Relaxed structures: PbTaNO2

In PbTaNO2, every Ta atom was replaced by V, Nb or Sb. Each began in the structure of PbTaNO2, and the atoms and the lattice relaxed within its symmetry.

PbTaNO2 (P4/mmm), unstable to distortion according to a learned potential, relaxed in rSCAN (VASP):
{"group": "P4/mmm", "cell": {"a": 4.015, "c": 4.135}, "sites": [["N", "1c", 0.5, 0.5, 0], ["O", "2e", 0, 0.5, 0.5], ["Pb", "1a", 0, 0, 0], ["Ta", "1d", 0.5, 0.5, 0.5]]}

PbVNO2 (P4/mmm), unstable to distortion according to a learned potential, relaxed in PBEsol (VASP):
{"group": "P4/mmm", "cell": {"a": 3.813, "c": 3.923}, "sites": [["N", "1c", 0.5, 0.5, 0], ["O", "2e", 0, 0.5, 0.5], ["Pb", "1a", 0, 0, 0], ["V", "1d", 0.5, 0.5, 0.5]]}

PbVNO2 (P4/mmm), unstable to distortion according to a learned potential, relaxed in rSCAN (VASP):
{"group": "P4/mmm", "cell": {"a": 3.844, "c": 3.904}, "sites": [["N", "1c", 0.5, 0.5, 0], ["O", "2e", 0, 0.5, 0.5], ["Pb", "1a", 0, 0, 0], ["V", "1d", 0.5, 0.5, 0.5]]}

PbNbNO2 (P4/mmm), unstable to distortion according to a learned potential, relaxed in PBEsol (VASP):
{"group": "P4/mmm", "cell": {"a": 4.0, "c": 4.127}, "sites": [["N", "1c", 0.5, 0.5, 0], ["Nb", "1d", 0.5, 0.5, 0.5], ["O", "2e", 0, 0.5, 0.5], ["Pb", "1a", 0, 0, 0]]}

PbNbNO2 (P4/mmm), unstable to distortion according to a learned potential, relaxed in rSCAN (VASP):
{"group": "P4/mmm", "cell": {"a": 4.021, "c": 4.127}, "sites": [["N", "1c", 0.5, 0.5, 0], ["Nb", "1d", 0.5, 0.5, 0.5], ["O", "2e", 0, 0.5, 0.5], ["Pb", "1a", 0, 0, 0]]}

PbSbNO2 (P4/mmm), unstable to distortion according to a learned potential, relaxed in PBEsol (VASP):
{"group": "P4/mmm", "cell": {"a": 4.05, "c": 4.066}, "sites": [["N", "1c", 0.5, 0.5, 0], ["O", "2e", 0, 0.5, 0.5], ["Pb", "1a", 0, 0, 0], ["Sb", "1d", 0.5, 0.5, 0.5]]}

PbSbNO2 (P4/mmm), unstable to distortion according to a learned potential, relaxed in LDA (Quantum ESPRESSO):
{"group": "P4/mmm", "cell": {"a": 4.022, "c": 4.028}, "sites": [["N", "1c", 0.5, 0.5, 0], ["O", "2e", 0, 0.5, 0.5], ["Pb", "1a", 0, 0, 0], ["Sb", "1d", 0.5, 0.5, 0.5]]}

PbSbNO2 (P4/mmm), unstable to distortion according to a learned potential, relaxed in rSCAN (VASP):
{"group": "P4/mmm", "cell": {"a": 4.042, "c": 4.046}, "sites": [["N", "1c", 0.5, 0.5, 0], ["O", "2e", 0, 0.5, 0.5], ["Pb", "1a", 0, 0, 0], ["Sb", "1d", 0.5, 0.5, 0.5]]}

PbVNO2 (P4/mmm), held on the lattice of PbTaNO2, spin-polarized, relaxed in r2SCAN (VASP):
{"group": "P4/mmm", "cell": {"a": 4.019, "c": 4.139}, "sites": [["N", "1c", 0.5, 0.5, 0], ["O", "2e", 0, 0.5, 0.5], ["Pb", "1a", 0, 0, 0], ["V", "1d", 0.5, 0.5, 0.5]]}

PbVNO2 (P4/mmm), held on the lattice of PbTaNO2, spin-polarized, relaxed in PBEsol (VASP):
{"group": "P4/mmm", "cell": {"a": 4.001, "c": 4.136}, "sites": [["N", "1c", 0.5, 0.5, 0], ["O", "2e", 0, 0.5, 0.5], ["Pb", "1a", 0, 0, 0], ["V", "1d", 0.5, 0.5, 0.5]]}

PbVNO2 (P4/mmm), held on the lattice of PbTaNO2, spin-polarized, relaxed in rSCAN (VASP):
{"group": "P4/mmm", "cell": {"a": 4.015, "c": 4.135}, "sites": [["N", "1c", 0.5, 0.5, 0], ["O", "2e", 0, 0.5, 0.5], ["Pb", "1a", 0, 0, 0], ["V", "1d", 0.5, 0.5, 0.5]]}
